Relaxed structures: TiPt2S2Se4

The amount of As in TiPt2S2Se4 was varied, by putting it in place of one Se atom (site 4 of 4) in cells of 36 and 9 atoms. In each cell the atoms and the lattice relaxed.

As substituting for Se (site 4 of 4) in TiPt2S2Se4 (P3m1), 6.25% As, relaxed in PBE+D3(BJ) (VASP):
{"group": "P3m1", "cell": {"a": 7.257, "c": 15.381}, "sites": [["As", "1a", 0, 0, 0.2544], ["Pt", "1b", "1/3", "2/3", 0.3423], ["Pt", "1b", "1/3", "2/3", 0.6525], ["Pt", "3d", 0.3332, 0.1666, 0.6527], ["Pt", "3d", 0.3344, 0.1672, 0.3424], ["S", "1a", 0, 0, 0.5751], ["S", "1c", "2/3", "1/3", 0.0893], ["S", "3d", 0.1648, 0.3296, 0.0911], ["S", "3d", 0.5004, 0.0008, 0.5747], ["Se", "1a", 0, 0, 0.9068], ["Se", "1c", "2/3", "1/3", 0.4388], ["Se", "1c", "2/3", "1/3", 0.7403], ["Se", "3d", 0.0019, 0.501, 0.9074], ["Se", "3d", 0.1659, 0.3317, 0.4285], ["Se", "3d", 0.1666, 0.3332, 0.7402], ["Se", "3d", 0.5007, 0.0014, 0.2544], ["Ti", "1b", "1/3", "2/3", 0.0087], ["Ti", "3d", 0.3338, 0.1669, 0.0059]]}

As substituting for Se (site 4 of 4) in TiPt2S2Se4 (P3m1), 25% As, relaxed in PBE+D3(BJ) (VASP):
9
Lattice="1.8045 -3.1255 0 -3.609 0 0 0 0 -15.3501" pbc="T T T"
Se -1.805 -1.042 -13.982
Se 0 -2.084 -11.366
Pt 0 0 -10.007
S -1.805 -1.042 -8.793
Se 0 -2.084 -6.607
Pt 0 0 -5.175
As -1.805 -1.042 -3.837
S 0 -2.084 -1.482
Ti 0 0 -0.151
